Magnetic moments of Rb4Cr2O5 (Cm)

The starting structure is that of Cs4Sb2O5 (Cm), with Sb replaced by Cr, and Cs replaced by Rb.

Method
VASP relaxed the atoms and the lattice in PBE+U, with PBE PAW potentials (O, Cr_pv, Rb_sv), a 520 eV cutoff, Gaussian smearing of 0.05 eV, U = 3.7 eV on Cr d and 4×3×2 k-points along the computed cell's own vectors. r2SCAN was run once at that geometry, with no U, from the same starting spins. Its potential for Cr has the 3p shell in the core. The spins are collinear and spin–orbit coupling is left out, so no moment has an orbital part. An atom's moment is the part within a sphere round it, so the atoms' moments needn't add up to the cell's. In a test, such moments on V to Ni lay typically 0.2 to 0.4 μB from measured ordered moments. In a test, a search of spin orders like the one below ended with antiparallel spins for three in four known antiferromagnets, and with parallel ones for seven in eight ferromagnets.

Computing times, on virtual CPUs of a shared Intel Xeon server
Method | k-points | Work | Runs | Total CPU time
PBE+U (VASP) | 4×3×2 | 1 cell of 22 atoms, relaxed | 13 | 5.9 h
r2SCAN (VASP) | 4×3×2 | 1 cell of 22 atoms, fixed geometry | 1 | 79 min
A total includes any relaxation, mostly from another method's geometry, and further runs for band edges, spin states, other properties or references, whose cells and meshes can differ.

The atoms moved far, or the cell changed much in shape, as it relaxed. So its bonds may not be those of the starting structure. The PBE+U formation energy is against the pure elements, each relaxed by the same method but with no U on Cr. It includes the fitted corrections of Wang et al. (2021) that the Materials Project uses: −0.687 eV for each O and −1.999 eV for each Cr. In a test on known compounds, such values lay typically 0.05 eV per atom from measured enthalpies, and over 0.18 in one case of ten. It doesn't show whether the crystal is stable against other compounds.

Structure
The crystal is monoclinic (Cm). Its 22-atom cell in extended XYZ format, in Å:
22
Lattice="-5.1911 3.3715 0.3314 1.7834 0 -7.8038 -5.1912 -10.1142 0.3314" pbc="T T T"
O -4.204 -8.24 -1.397
O -4.974 -5.242 -5.879
O -4.974 -8.244 -5.879
O -4.204 -5.246 -1.397
O -2.971 -6.743 -3.949
O -4.204 -1.497 -1.397
O 0.217 -1.87 -6.21
O -4.974 -1.501 -5.879
O -4.204 1.497 -1.397
O -2.971 0 -3.949
Cr -3.839 -6.743 -2.289
Cr -4.49 -6.743 -5.067
Cr -3.838 0 -2.289
Cr -4.49 0 -5.067
Rb -8.306 -6.743 -6.68
Rb -5.233 -3.371 -3.336
Rb -6.889 -3.371 -6.418
Rb -7.022 -6.743 -0.751
Rb -3.114 -3.371 -7.011
Rb -0.042 0 -3.667
Rb -1.698 0 -6.749
Rb -1.831 -3.371 -1.083

Spin moments in μB, in the same order of atoms:
PBE+U: −0.08 0.07 0.07 −0.08 0.00 0.08 −0.07 −0.07 0.08 0.00 2.78 −2.77 −2.78 2.77 0.00 0.00 0.00 0.00 0.00 0.00 0.00 0.00
r2SCAN: −0.05 0.04 0.04 −0.05 0.00 0.05 −0.04 −0.04 0.05 0.00 2.55 −2.54 −2.55 2.54 0.00 0.00 0.00 0.00 0.00 0.00 0.00 0.00

Results
Property | Method and value
Net spin moment of the 22-atom cell | PBE+U gives 0.00 μB, r2SCAN gives 0.00 μB
Formation energy | PBE+U gives −1.747 eV/atom
Volume | PBE+U gives 24.47 Å³ per atom

In PBE+U the state given has antiparallel spins that cancel, and a gap at the computed k-points. Its spins started with sizes of 4 μB on Cr. The cell was doubled to hold this order. The crystal was first relaxed from a start with parallel spins, and two other patterns of signs were then tried at that geometry. The lower lay 23 meV per atom of Cr below the first state, so it was relaxed in its turn and is the one given. The first had parallel spins, with a net moment of 12.00 μB for this cell. An order that wasn't tried may lie lower. The relaxation kept the symmetry of the atoms and their starting spins. Any distortions of under 0.02 Å were then averaged out.